Tetragonal Cd4SnSiO8 from first principles

This crystal was built from Zn4SnSiO8 (I-4; itself made from Zn2SiO4 by substitution) by replacing Zn by Cd.

The geometry is from PBEsol (VASP, 520 eV cutoff) under symmetry constraints. Single-point runs followed with the hybrid HSE06@PBE (GPAW). Values from the machine-learned potential MACE-MPA-0 follow a separate relaxation.

Computing times, on virtual CPUs of a shared server
Method | k-points | One run
PBEsol (VASP) | 6×6×6 | not given
HSE06@PBE (GPAW) | 3×3×3 | 3.4 min on 6 CPUs
MACE-MPA-0 | n/a | under 1 s on 1 CPU
One run is the wall time to compute the 14-atom cell from scratch, at fixed geometry with those k-points, plus any analysis of its bands, orbitals and charges, which differs between methods.

data_Cd4SnSiO8
_symmetry_space_group_name_H-M 'I-4'
_symmetry_Int_Tables_number 82
_cell_length_a 7.661
_cell_length_b 7.661
_cell_length_c 6.984
_cell_angle_alpha 90
_cell_angle_beta 90
_cell_angle_gamma 90
loop_
_atom_site_label
_atom_site_fract_x
_atom_site_fract_y
_atom_site_fract_z
O1 0.2222 0.0242 0.3633
O2 0.0082 0.688 0.1319
Si1 0 0.5 0.25
Cd1 0.2501 0.1863 0.1058
Sn1 0 0 0.5

Cd has 4 O at 2.20 to 2.22 Å; Si has 4 O at 1.66 Å; Sn has 4 O at 1.96 Å.

Band gap (eV): PBEsol gives 0.96, HSE06@PBE gives 2.47
Formation energy (eV/atom): PBEsol gives −1.532, MACE-MPA-0 gives −1.639
Volume per atom (Å³): PBEsol gives 14.64, MACE-MPA-0 gives 15.31
Bulk modulus (GPa): MACE-MPA-0 gives 69
Harmonic-mean electron mass (m_e): PBEsol gives 0.219
Harmonic-mean hole mass (m_e): PBEsol gives 2.59

In PBEsol the gap is direct; the valence edge is mainly O p; the conduction edge is mainly Cd s and O s.

At 0 K, MACE-MPA-0 finds no imaginary vibration at the zone centre.